Relaxed structures: Ga4BP4Sb

In Ga4BP4Sb, every P atom was replaced by N or As. Each began in the structure of Ga4BP4Sb, and the atoms and the lattice relaxed within its symmetry.

Ga4BP4Sb (R3m), relaxed in PBEsol (VASP):
{"group": "R3m", "cell": {"a": 3.805, "c": 47.426}, "sites": [["B", "3a", 0, 0, 0.4048], ["Ga", "3a", 0, 0, 0.1984], ["Ga", "3a", 0, 0, 0.5983], ["Ga", "3a", 0, 0, 0.7987], ["Ga", "3a", 0, 0, 0.9975], ["P", "3a", 0, 0, 0.149], ["P", "3a", 0, 0, 0.5489], ["P", "3a", 0, 0, 0.7491], ["P", "3a", 0, 0, 0.9487], ["Sb", "3a", 0, 0, 0.3567]]}

Ga4BN4Sb (R3m), unstable to distortion according to a learned potential, relaxed in PBEsol (VASP):
{"group": "R3m", "cell": {"a": 3.046, "c": 48.618}, "sites": [["B", "3a", 0, 0, 0.576], ["Ga", "3a", 0, 0, 0.0289], ["Ga", "3a", 0, 0, 0.1928], ["Ga", "3a", 0, 0, 0.4173], ["Ga", "3a", 0, 0, 0.805], ["N", "3a", 0, 0, 0.0697], ["N", "3a", 0, 0, 0.2334], ["N", "3a", 0, 0, 0.4573], ["N", "3a", 0, 0, 0.8451], ["Sb", "3a", 0, 0, 0.6246]]}

Ga4BAs4Sb (R3m), relaxed in r2SCAN (VASP):
{"group": "R3m", "cell": {"a": 3.966, "c": 48.806}, "sites": [["As", "3a", 0, 0, 0.0499], ["As", "3a", 0, 0, 0.2521], ["As", "3a", 0, 0, 0.4506], ["As", "3a", 0, 0, 0.8513], ["B", "3a", 0, 0, 0.598], ["Ga", "3a", 0, 0, 0.0002], ["Ga", "3a", 0, 0, 0.2018], ["Ga", "3a", 0, 0, 0.4004], ["Ga", "3a", 0, 0, 0.8011], ["Sb", "3a", 0, 0, 0.6447]]}

Ga4BAs4Sb (R3m), relaxed in PBEsol (VASP):
{"group": "R3m", "cell": {"a": 3.952, "c": 48.777}, "sites": [["As", "3a", 0, 0, 0.1486], ["As", "3a", 0, 0, 0.5494], ["As", "3a", 0, 0, 0.7477], ["As", "3a", 0, 0, 0.9502], ["B", "3a", 0, 0, 0.4023], ["Ga", "3a", 0, 0, 0.1987], ["Ga", "3a", 0, 0, 0.5995], ["Ga", "3a", 0, 0, 0.798], ["Ga", "3a", 0, 0, 0.9999], ["Sb", "3a", 0, 0, 0.3558]]}

Ga4BAs4Sb (R3m), held on the lattice of Ga4BP4Sb, relaxed in r2SCAN (VASP):
{"group": "R3m", "cell": {"a": 3.832, "c": 47.41}, "sites": [["As", "3a", 0, 0, 0.1487], ["As", "3a", 0, 0, 0.5494], ["As", "3a", 0, 0, 0.7479], ["As", "3a", 0, 0, 0.95], ["B", "3a", 0, 0, 0.4027], ["Ga", "3a", 0, 0, 0.1987], ["Ga", "3a", 0, 0, 0.5993], ["Ga", "3a", 0, 0, 0.798], ["Ga", "3a", 0, 0, 0.9995], ["Sb", "3a", 0, 0, 0.3558]]}

Ga4BAs4Sb (R3m), held on the lattice of Ga4BP4Sb, relaxed in PBEsol (VASP):
{"group": "R3m", "cell": {"a": 3.805, "c": 47.426}, "sites": [["As", "3a", 0, 0, 0.1487], ["As", "3a", 0, 0, 0.5494], ["As", "3a", 0, 0, 0.7477], ["As", "3a", 0, 0, 0.9501], ["B", "3a", 0, 0, 0.4031], ["Ga", "3a", 0, 0, 0.1984], ["Ga", "3a", 0, 0, 0.5991], ["Ga", "3a", 0, 0, 0.7977], ["Ga", "3a", 0, 0, 0.9994], ["Sb", "3a", 0, 0, 0.3564]]}
